Relaxed structures: SnSeTe

Biaxial strain was applied to SnSeTe in the (100) plane. Positive strain is tensile. Indices refer to the conventional cell of the ordered crystal (C2/m). The atoms and the rest of the lattice relaxed, so that the only stress is the imposed one.

SnSeTe (C2/m), relaxed in PBEsol (our DFT code):
{"group": "C2/m", "cell": {"a": 13.074, "b": 4.061, "c": 7.087, "beta": 119.15}, "sites": [["Se", "4i", 0.1345, 0.5, 0.2942], ["Sn", "2a", 0, 0, 0], ["Sn", "2d", 0, 0.5, 0.5], ["Te", "4i", 0.1595, 0, 0.8133]]}

SnSeTe (C2/m), relaxed in LDA (CP2K):
{"group": "C2/m", "cell": {"a": 13.111, "b": 4.043, "c": 7.012, "beta": 119.28}, "sites": [["Se", "4i", 0.1328, 0.5, 0.2937], ["Sn", "2a", 0, 0, 0], ["Sn", "2d", 0, 0.5, 0.5], ["Te", "4i", 0.1565, 0, 0.8107]]}

SnSeTe (C2/m), -1% biaxial strain in the (100) plane, relaxed in PBEsol (our DFT code):
{"group": "C2/m", "cell": {"a": 13.306, "b": 4.018, "c": 7.017, "beta": 119.01}, "sites": [["Se", "4i", 0.1324, 0.5, 0.2937], ["Sn", "2a", 0, 0, 0], ["Sn", "2d", 0, 0.5, 0.5], ["Te", "4i", 0.158, 0, 0.8134]]}

SnSeTe (C2/m), -1% biaxial strain in the (100) plane, relaxed in LDA (CP2K):
{"group": "C2/m", "cell": {"a": 13.384, "b": 3.999, "c": 6.933, "beta": 118.85}, "sites": [["Se", "4i", 0.1299, 0.5, 0.2922], ["Sn", "2a", 0, 0, 0], ["Sn", "2d", 0, 0.5, 0.5], ["Te", "4i", 0.1536, 0, 0.8089]]}

SnSeTe (C2/m), -0.5% biaxial strain in the (100) plane, relaxed in PBEsol (our DFT code):
{"group": "C2/m", "cell": {"a": 13.179, "b": 4.039, "c": 7.052, "beta": 119.05}, "sites": [["Se", "4i", 0.1336, 0.5, 0.2939], ["Sn", "2a", 0, 0, 0], ["Sn", "2d", 0, 0.5, 0.5], ["Te", "4i", 0.1588, 0, 0.8134]]}

SnSeTe (C2/m), -0.5% biaxial strain in the (100) plane, relaxed in LDA (CP2K):
{"group": "C2/m", "cell": {"a": 13.239, "b": 4.019, "c": 6.968, "beta": 119.0}, "sites": [["Se", "4i", 0.1316, 0.5, 0.2932], ["Sn", "2a", 0, 0, 0], ["Sn", "2d", 0, 0.5, 0.5], ["Te", "4i", 0.1552, 0, 0.8097]]}

SnSeTe (C2/m), +0.5% biaxial strain in the (100) plane, relaxed in PBEsol (our DFT code):
{"group": "C2/m", "cell": {"a": 12.994, "b": 4.079, "c": 7.12, "beta": 119.27}, "sites": [["Se", "4i", 0.1351, 0.5, 0.2943], ["Sn", "2a", 0, 0, 0], ["Sn", "2d", 0, 0.5, 0.5], ["Te", "4i", 0.16, 0, 0.8133]]}

SnSeTe (C2/m), +0.5% biaxial strain in the (100) plane, relaxed in LDA (CP2K):
{"group": "C2/m", "cell": {"a": 13.046, "b": 4.06, "c": 7.035, "beta": 119.45}, "sites": [["Se", "4i", 0.1335, 0.5, 0.2942], ["Sn", "2a", 0, 0, 0], ["Sn", "2d", 0, 0.5, 0.5], ["Te", "4i", 0.1571, 0, 0.8112]]}

SnSeTe (C2/m), +1% biaxial strain in the (100) plane, relaxed in PBEsol (our DFT code):
{"group": "C2/m", "cell": {"a": 12.914, "b": 4.1, "c": 7.156, "beta": 119.46}, "sites": [["Se", "4i", 0.1357, 0.5, 0.2946], ["Sn", "2a", 0, 0, 0], ["Sn", "2d", 0, 0.5, 0.5], ["Te", "4i", 0.1606, 0, 0.8134]]}

SnSeTe (C2/m), +1% biaxial strain in the (100) plane, relaxed in LDA (CP2K):
{"group": "C2/m", "cell": {"a": 12.965, "b": 4.08, "c": 7.07, "beta": 119.65}, "sites": [["Se", "4i", 0.1343, 0.5, 0.2946], ["Sn", "2a", 0, 0, 0], ["Sn", "2d", 0, 0.5, 0.5], ["Te", "4i", 0.1578, 0, 0.8116]]}

SnSeTe (C2/m), +1% biaxial strain in the (100) plane, other dimensions held, relaxed in PBEsol (our DFT code):
{"group": "C2/m", "cell": {"a": 13.107, "b": 4.1, "c": 7.158, "beta": 119.37}, "sites": [["Se", "4i", 0.1334, 0.5, 0.2925], ["Sn", "2a", 0, 0, 0], ["Sn", "2d", 0, 0.5, 0.5], ["Te", "4i", 0.1592, 0, 0.8133]]}

SnSeTe (C2/m), +1% biaxial strain in the (100) plane, other dimensions held, relaxed in LDA (CP2K):
{"group": "C2/m", "cell": {"a": 13.176, "b": 4.08, "c": 7.073, "beta": 119.46}, "sites": [["Se", "4i", 0.1315, 0.5, 0.2921], ["Sn", "2a", 0, 0, 0], ["Sn", "2d", 0, 0.5, 0.5], ["Te", "4i", 0.156, 0, 0.8106]]}
